Relaxed structures: Au6InGe

In Au6InGe, every Au atom was replaced by Pd, Ag or Pt. Each began in the structure of Au6InGe, and the atoms and the lattice relaxed within its symmetry.

Au6InGe (I4/mmm), relaxed in PBEsol (GPAW):
{"group": "I4/mmm", "cell": {"a": 5.046, "c": 11.336}, "sites": [["Au", "4e", 0, 0, 0.2519], ["Au", "8g", 0, 0.5, 0.1253], ["Ge", "2b", 0, 0, 0.5], ["In", "2a", 0, 0, 0]]}

Au6InGe (I4/mmm), relaxed in BEEF-vdW (VASP):
{"group": "I4/mmm", "cell": {"a": 5.179, "c": 11.667}, "sites": [["Au", "4e", 0, 0, 0.2521], ["Au", "8g", 0, 0.5, 0.1254], ["Ge", "2b", 0, 0, 0.5], ["In", "2a", 0, 0, 0]]}

Pd6InGe (Fmmm), unstable to distortion according to a learned potential, relaxed in PBEsol (GPAW):
{"group": "Fmmm", "cell": {"a": 5.759, "b": 7.496, "c": 11.221}, "sites": [["Ge", "4b", 0, 0, 0.5], ["In", "4a", 0, 0, 0], ["Pd", "8i", 0, 0, 0.2534], ["Pd", "16j", 0.25, 0.25, 0.1232]]}

Pd6InGe (Fmmm), unstable to distortion according to a learned potential, relaxed in BEEF-vdW (VASP):
{"group": "Fmmm", "cell": {"a": 5.932, "b": 7.672, "c": 11.485}, "sites": [["Ge", "4b", 0, 0, 0.5], ["In", "4a", 0, 0, 0], ["Pd", "8i", 0, 0, 0.2535], ["Pd", "16j", 0.25, 0.25, 0.1227]]}

Ag6InGe (Fmmm), relaxed in PBEsol (GPAW):
{"group": "Fmmm", "cell": {"a": 5.961, "b": 8.121, "c": 11.502}, "sites": [["Ag", "8i", 0, 0, 0.2526], ["Ag", "16j", 0.25, 0.25, 0.1271], ["Ge", "4b", 0, 0, 0.5], ["In", "4a", 0, 0, 0]]}

Ag6InGe (Fmmm), relaxed in BEEF-vdW (VASP):
{"group": "Fmmm", "cell": {"a": 6.169, "b": 8.399, "c": 11.967}, "sites": [["Ag", "8i", 0, 0, 0.2527], ["Ag", "16j", 0.25, 0.25, 0.1275], ["Ge", "4b", 0, 0, 0.5], ["In", "4a", 0, 0, 0]]}

Pt6InGe (Fmmm), unstable to distortion according to a learned potential, relaxed in PBEsol (GPAW):
{"group": "Fmmm", "cell": {"a": 5.654, "b": 7.722, "c": 11.398}, "sites": [["Ge", "4b", 0, 0, 0.5], ["In", "4a", 0, 0, 0], ["Pt", "8i", 0, 0, 0.2511], ["Pt", "16j", 0.25, 0.25, 0.124]]}

Pt6InGe (Fmmm), unstable to distortion according to a learned potential, relaxed in BEEF-vdW (VASP):
{"group": "Fmmm", "cell": {"a": 5.777, "b": 7.866, "c": 11.639}, "sites": [["Ge", "4b", 0, 0, 0.5], ["In", "4a", 0, 0, 0], ["Pt", "8i", 0, 0, 0.2508], ["Pt", "16j", 0.25, 0.25, 0.1238]]}

Pd6InGe (I4/mmm), held on the lattice of Au6InGe, relaxed in r2SCAN (VASP):
{"group": "I4/mmm", "cell": {"a": 5.128, "c": 11.234}, "sites": [["Ge", "2b", 0, 0, 0.5], ["In", "2a", 0, 0, 0], ["Pd", "4e", 0, 0, 0.2672], ["Pd", "8g", 0, 0.5, 0.1234]]}

Pd6InGe (I4/mmm), held on the lattice of Au6InGe, relaxed in PBEsol (GPAW):
{"group": "I4/mmm", "cell": {"a": 5.046, "c": 11.336}, "sites": [["Ge", "2b", 0, 0, 0.5], ["In", "2a", 0, 0, 0], ["Pd", "4e", 0, 0, 0.2608], ["Pd", "8g", 0, 0.5, 0.1237]]}

Pd6InGe (I4/mmm), held on the lattice of Au6InGe, relaxed in BEEF-vdW (VASP):
{"group": "I4/mmm", "cell": {"a": 5.18, "c": 11.665}, "sites": [["Ge", "2b", 0, 0, 0.5], ["In", "2a", 0, 0, 0], ["Pd", "4e", 0, 0, 0.2595], ["Pd", "8g", 0, 0.5, 0.123]]}
